Relaxed structures: Cs2AgCl

Films of Cs2AgCl with (001) faces were cut to different thicknesses. Each has the bulk's composition, and bare surfaces. Indices refer to the conventional cell of the ordered crystal (Cmcm). The in-plane lattice was held at the bulk's, and all atoms relaxed.

The (001) surface of Cs2AgCl (Cmcm), 4.9 Å film, relaxed in r2SCAN:
8
Lattice="14.2972 -0.0315 0 -0.897 5.0161 0 0 0 15.439" pbc="T T F"
Cs 1.782 0.319 6.261
Cs 8.669 1.55 6.598
Cl 5.193 0.929 6.713
Ag 12.799 2.289 6.741
Ag 0.602 2.696 8.698
Cl 8.208 4.056 8.726
Cs 4.731 3.434 8.841
Cs 11.618 4.666 9.178

The (001) surface of Cs2AgCl (Cmcm), 4.9 Å film, relaxed in PBEsol:
8
Lattice="14.1116 0.0011 0 -0.8742 4.8886 0 0 0 15.439" pbc="T T F"
Cs 1.768 0.316 6.298
Cs 8.565 1.532 6.628
Cl 5.132 0.918 6.715
Ag 12.623 2.257 6.767
Ag 0.615 2.632 8.672
Cl 8.105 3.972 8.724
Cs 4.672 3.358 8.812
Cs 11.47 4.574 9.141

The (001) surface of Cs2AgCl (Cmcm), 9.8 Å film, relaxed in r2SCAN:
16
Lattice="14.2972 -0.0315 0 -0.897 5.0161 0 0 0 20.3171" pbc="T T F"
Cs 1.733 0.31 6.275
Cs 8.489 1.518 6.527
Ag 12.83 2.294 6.602
Cl 5.145 0.92 6.71
Cl 8.062 4.03 8.779
Ag 0.236 2.63 8.898
Cs 4.612 3.413 8.947
Cs 11.456 4.637 8.986
Cs 1.944 0.348 11.331
Cs 8.788 1.572 11.37
Ag 13.165 2.354 11.419
Cl 5.338 0.955 11.538
Cl 8.255 4.065 13.607
Ag 0.57 2.69 13.715
Cs 4.911 3.467 13.791
Cs 11.667 4.675 14.042

The (001) surface of Cs2AgCl (Cmcm), 9.8 Å film, relaxed in PBEsol:
16
Lattice="14.1116 0.0011 0 -0.8742 4.8886 0 0 0 20.3171" pbc="T T F"
Cs 1.717 0.307 6.367
Cs 8.377 1.498 6.583
Ag 12.695 2.27 6.644
Cl 5.095 0.911 6.744
Cl 7.967 3.947 8.795
Ag 0.229 2.563 8.923
Cs 4.559 3.338 8.949
Cs 11.319 4.547 9.002
Cs 1.918 0.343 11.316
Cs 8.678 1.552 11.368
Ag 13.008 2.326 11.394
Cl 5.27 0.942 11.522
Cl 8.142 3.979 13.574
Ag 0.543 2.62 13.673
Cs 4.861 3.392 13.735
Cs 11.52 4.583 13.95

The (001) surface of Cs2AgCl (Cmcm), 14.6 Å film, relaxed in r2SCAN:
24
Lattice="14.2972 -0.0315 0 -0.897 5.0161 0 0 0 25.1952" pbc="T T F"
Cs 1.778 0.318 6.205
Cs 8.512 1.522 6.523
Ag 12.851 2.298 6.537
Cl 5.186 0.927 6.666
Ag 0.288 2.64 8.813
Cl 8.076 4.033 8.812
Cs 4.578 3.407 8.916
Cs 11.495 4.644 8.897
Cs 1.9 0.34 11.337
Cs 8.655 1.548 11.331
Ag 13.181 2.357 11.326
Cl 5.28 0.944 11.469
Cl 8.12 4.04 13.726
Ag 0.219 2.628 13.869
Cs 4.745 3.437 13.864
Cs 11.5 4.645 13.858
Cs 1.905 0.341 16.299
Cs 8.822 1.578 16.279
Cl 5.324 0.952 16.383
Ag 13.112 2.345 16.382
Cl 8.214 4.057 18.529
Ag 0.549 2.687 18.658
Cs 4.888 3.462 18.672
Cs 11.623 4.667 18.99

The (001) surface of Cs2AgCl (Cmcm), 14.6 Å film, relaxed in PBEsol:
24
Lattice="14.1116 0.0011 0 -0.8742 4.8886 0 0 0 25.1952" pbc="T T F"
Cs 1.777 0.318 6.314
Cs 8.396 1.502 6.624
Cl 5.134 0.918 6.734
Ag 12.705 2.272 6.654
Ag 0.255 2.568 8.873
Cl 7.942 3.943 8.873
Cs 4.509 3.329 8.956
Cs 11.323 4.547 8.975
Ag 13.12 2.346 11.338
Cs 1.928 0.345 11.363
Cs 8.546 1.528 11.358
Cl 5.258 0.94 11.478
Cl 7.979 3.949 13.717
Cs 4.691 3.361 13.837
Cs 11.309 4.545 13.832
Ag 0.117 2.543 13.857
Cs 1.914 0.342 16.221
Cs 8.728 1.561 16.24
Cl 5.295 0.947 16.322
Ag 12.982 2.322 16.322
Ag 0.532 2.618 18.541
Cl 8.103 3.972 18.462
Cs 4.841 3.388 18.571
Cs 11.46 4.572 18.881

The (001) surface of Cs2AgCl (Cmcm), 19.5 Å film, relaxed in r2SCAN:
32
Lattice="14.2972 -0.0315 0 -0.897 5.0161 0 0 0 30.0732" pbc="T T F"
Cs 1.78 0.318 6.141
Cs 8.507 1.521 6.505
Ag 12.846 2.297 6.485
Cl 5.183 0.927 6.635
Ag 0.262 2.635 8.753
Cl 8.06 4.03 8.805
Cs 11.479 4.641 8.847
Cs 4.573 3.406 8.885
Cs 1.947 0.348 11.261
Cs 8.663 1.549 11.319
Ag 13.241 2.368 11.267
Cl 5.318 0.951 11.429
Ag 0.22 2.628 13.79
Cs 4.692 3.427 13.84
Cl 8.095 4.036 13.756
Cs 11.5 4.645 13.772
Cs 8.708 1.557 16.234
Cs 1.9 0.34 16.301
Cl 5.305 0.949 16.317
Ag 13.18 2.357 16.284
Cl 8.082 4.034 18.644
Ag 0.159 2.617 18.806
Cs 4.737 3.435 18.754
Cs 11.453 4.636 18.812
Cs 1.921 0.344 21.226
Cs 8.827 1.579 21.188
Cl 5.34 0.955 21.269
Ag 13.138 2.349 21.321
Cl 8.217 4.058 23.439
Ag 0.554 2.687 23.588
Cs 4.893 3.463 23.568
Cs 11.62 4.666 23.932

The (001) surface of Cs2AgCl (Cmcm), 19.5 Å film, relaxed in PBEsol:
32
Lattice="14.1116 0.0011 0 -0.8742 4.8886 0 0 0 30.0732" pbc="T T F"
Cs 1.775 0.317 6.298
Cs 8.406 1.503 6.629
Ag 12.705 2.272 6.611
Cl 5.141 0.919 6.734
Ag 0.267 2.57 8.842
Cl 7.968 3.947 8.891
Cs 4.523 3.331 8.953
Cs 11.347 4.552 8.95
Cs 1.939 0.347 11.323
Ag 13.119 2.346 11.318
Cs 8.548 1.529 11.375
Cl 5.263 0.941 11.473
Ag 0.203 2.559 13.811
Cl 7.994 3.952 13.777
Cs 11.362 4.554 13.783
Cs 4.642 3.353 13.85
Cs 8.595 1.537 16.223
Cs 1.876 0.335 16.291
Cl 5.243 0.938 16.296
Ag 13.035 2.331 16.262
Cl 7.974 3.948 18.6
Cs 4.69 3.361 18.698
Ag 0.119 2.544 18.755
Cs 11.299 4.543 18.75
Cs 1.89 0.338 21.123
Cs 8.714 1.558 21.121
Cl 5.269 0.942 21.182
Ag 12.97 2.32 21.231
Cl 8.096 3.97 23.34
Cs 4.831 3.386 23.444
Ag 0.533 2.618 23.462
Cs 11.462 4.572 23.775
